Relaxed structures: Rb4Zn2PbSn

In Rb4Zn2PbSn, a fraction x of the Zn atoms was replaced by Cd. Every composition used one cell of 8 atoms with 2 of these sites, and the atoms and the lattice relaxed.

Rb4Zn2PbSn (Amm2), relaxed in vdW-DF-cx (SIESTA):
{"group": "Amm2", "cell": {"a": 6.602, "b": 11.114, "c": 8.201}, "sites": [["Pb", "2a", 0, 0, 0.4041], ["Rb", "4d", 0, 0.1694, 0.9988], ["Rb", "4e", 0.5, 0.1717, 0.3054], ["Sn", "2b", 0.5, 0, 0.9074], ["Zn", "4c", 0.2579, 0, 0.656]]}

Rb4ZnCdPbSn (Cm), relaxed in PBEsol (GPAW):
{"group": "Cm", "cell": {"a": 8.468, "b": 11.309, "c": 6.607, "beta": 90.95}, "sites": [["Cd", "2a", 0.3439, 0, 0.2532], ["Pb", "2a", 0.0986, 0.5, 0.9871], ["Rb", "4b", 0.1985, 0.3286, 0.4998], ["Rb", "4b", 0.4965, 0.3305, 0.0001], ["Sn", "2a", 0.0931, 0, 0.5121], ["Zn", "2a", 0.3425, 0, 0.7477]]}

Rb4ZnCdPbSn (Cm), relaxed in r2SCAN (GPAW):
{"group": "Cm", "cell": {"a": 8.554, "b": 11.443, "c": 6.718, "beta": 91.07}, "sites": [["Cd", "2a", 0.344, 0, 0.2525], ["Pb", "2a", 0.0948, 0.5, 0.9869], ["Rb", "4b", 0.1987, 0.3301, 0.5001], ["Rb", "4b", 0.4957, 0.3317, 0], ["Sn", "2a", 0.0977, 0, 0.5125], ["Zn", "2a", 0.3427, 0, 0.7481]]}

Rb4ZnCdPbSn (Cm), relaxed in vdW-DF-cx (SIESTA):
{"group": "Cm", "cell": {"a": 8.489, "b": 11.144, "c": 6.524, "beta": 90.94}, "sites": [["Cd", "2a", 0.3442, 0, 0.253], ["Pb", "2a", 0.1055, 0.5, 0.9862], ["Rb", "4b", 0.1994, 0.3263, 0.4991], ["Rb", "4b", 0.4951, 0.3276, 0.0011], ["Sn", "2a", 0.087, 0, 0.5127], ["Zn", "2a", 0.3423, 0, 0.7478]]}

Rb4Cd2PbSn (Amm2), relaxed in r2SCAN (GPAW):
{"group": "Amm2", "cell": {"a": 6.727, "b": 11.464, "c": 8.765}, "sites": [["Cd", "4c", 0.2514, 0, 0.6566], ["Pb", "2a", 0, 0, 0.3969], ["Rb", "4d", 0, 0.1698, 0.0074], ["Rb", "4e", 0.5, 0.1711, 0.2985], ["Sn", "2b", 0.5, 0, 0.9099]]}

Rb4Cd2PbSn (Amm2), relaxed in vdW-DF-cx (SIESTA):
{"group": "Amm2", "cell": {"a": 6.581, "b": 11.161, "c": 8.658}, "sites": [["Cd", "4c", 0.2513, 0, 0.6563], ["Pb", "2a", 0, 0, 0.3861], ["Rb", "4d", 0, 0.1743, 0.0064], ["Rb", "4e", 0.5, 0.1749, 0.3004], ["Sn", "2b", 0.5, 0, 0.9196]]}
